Relaxed structures: SnSi3C2Ge2

One point defect at a time was put into SnSi3C2Ge2: C vacancy (next to 3 Si and 1 Sn); Ge vacancy (site 2 of 2). The perfect cell has 32 atoms. Its lattice was held, and the atoms relaxed.

SnSi3C2Ge2 (P3m1), relaxed in PBEsol:
{"group": "P3m1", "cell": {"a": 3.594, "c": 12.054}, "sites": [["C", "1a", 0, 0, 0.9946], ["C", "1c", "2/3", "1/3", 0.7506], ["Ge", "1a", 0, 0, 0.5106], ["Ge", "1b", "1/3", "2/3", 0.2348], ["Si", "1a", 0, 0, 0.3152], ["Si", "1b", "1/3", "2/3", 0.0368], ["Si", "1c", "2/3", "1/3", 0.5938], ["Sn", "1a", 0, 0, 0.8116]]}

A neutral C vacancy (next to 3 Si and 1 Sn) in SnSi3C2Ge2 (P3m1), 32-atom cell, relaxed in PBEsol:
{"group": "P3m1", "cell": {"a": 7.188, "c": 12.054}, "sites": [["C", "1c", "2/3", "1/3", 0.2511], ["C", "3d", 0.1627, 0.3253, 0.2427], ["C", "3d", 0.5058, 0.0115, 0.0081], ["Ge", "1a", 0, 0, 0.4923], ["Ge", "1b", "1/3", "2/3", 0.7658], ["Ge", "3d", 0.0049, 0.5025, 0.4889], ["Ge", "3d", 0.3332, 0.1666, 0.7752], ["Si", "1a", 0, 0, 0.6894], ["Si", "1b", "1/3", "2/3", 0.9655], ["Si", "1c", "2/3", "1/3", 0.4064], ["Si", "3d", 0.1635, 0.327, 0.3975], ["Si", "3d", 0.3606, 0.1803, 0.9762], ["Si", "3d", 0.5019, 0.0038, 0.6866], ["Sn", "1a", 0, 0, 0.1362], ["Sn", "3d", 0.0015, 0.5007, 0.1902]]}

A neutral C vacancy (next to 3 Si and 1 Sn) in SnSi3C2Ge2 (P3m1), 32-atom cell, relaxed in r2SCAN:
{"group": "P3m1", "cell": {"a": 7.223, "c": 12.044}, "sites": [["C", "1c", "2/3", "1/3", 0.2523], ["C", "3d", 0.1636, 0.3272, 0.2441], ["C", "3d", 0.5071, 0.0142, 0.0086], ["Ge", "1a", 0, 0, 0.4913], ["Ge", "1b", "1/3", "2/3", 0.7639], ["Ge", "3d", 0.0038, 0.5019, 0.4888], ["Ge", "3d", 0.3328, 0.1664, 0.7726], ["Si", "1a", 0, 0, 0.6892], ["Si", "1b", "1/3", "2/3", 0.9631], ["Si", "1c", "2/3", "1/3", 0.4079], ["Si", "3d", 0.1639, 0.3278, 0.3994], ["Si", "3d", 0.3618, 0.1809, 0.9743], ["Si", "3d", 0.5015, 0.0031, 0.687], ["Sn", "1a", 0, 0, 0.1371], ["Sn", "3d", 0.0009, 0.5005, 0.191]]}

A neutral Ge vacancy (site 2 of 2) in SnSi3C2Ge2 (P3m1), 32-atom cell, relaxed in PBEsol:
{"group": "P3m1", "cell": {"a": 7.188, "c": 12.054}, "sites": [["C", "1a", 0, 0, 0.0036], ["C", "1c", "2/3", "1/3", 0.2545], ["C", "3d", 0.0013, 0.5006, 0.0085], ["C", "3d", 0.1633, 0.3266, 0.2547], ["Ge", "1b", "1/3", "2/3", 0.7658], ["Ge", "3d", 0.0164, 0.5082, 0.4885], ["Ge", "3d", 0.3065, 0.1533, 0.7616], ["Si", "1a", 0, 0, 0.6404], ["Si", "1b", "1/3", "2/3", 0.9651], ["Si", "1c", "2/3", "1/3", 0.4106], ["Si", "3d", 0.1297, 0.2595, 0.4103], ["Si", "3d", 0.3315, 0.1657, 0.9618], ["Si", "3d", 0.5035, 0.0071, 0.6847], ["Sn", "1a", 0, 0, 0.1839], ["Sn", "3d", 0.0017, 0.5008, 0.1948]]}

A neutral Ge vacancy (site 2 of 2) in SnSi3C2Ge2 (P3m1), 32-atom cell, relaxed in r2SCAN:
{"group": "P3m1", "cell": {"a": 7.223, "c": 12.044}, "sites": [["C", "1a", 0, 0, 0.0051], ["C", "1c", "2/3", "1/3", 0.2533], ["C", "3d", 0.0011, 0.5006, 0.0077], ["C", "3d", 0.1653, 0.3305, 0.2534], ["Ge", "1b", "1/3", "2/3", 0.7639], ["Ge", "3d", 0.0061, 0.5031, 0.4896], ["Ge", "3d", 0.3124, 0.1562, 0.7619], ["Si", "1a", 0, 0, 0.652], ["Si", "1b", "1/3", "2/3", 0.9634], ["Si", "1c", "2/3", "1/3", 0.4102], ["Si", "3d", 0.1437, 0.2875, 0.4092], ["Si", "3d", 0.3323, 0.1661, 0.9609], ["Si", "3d", 0.503, 0.0061, 0.686], ["Sn", "1a", 0, 0, 0.1866], ["Sn", "3d", 0.0006, 0.5003, 0.1926]]}
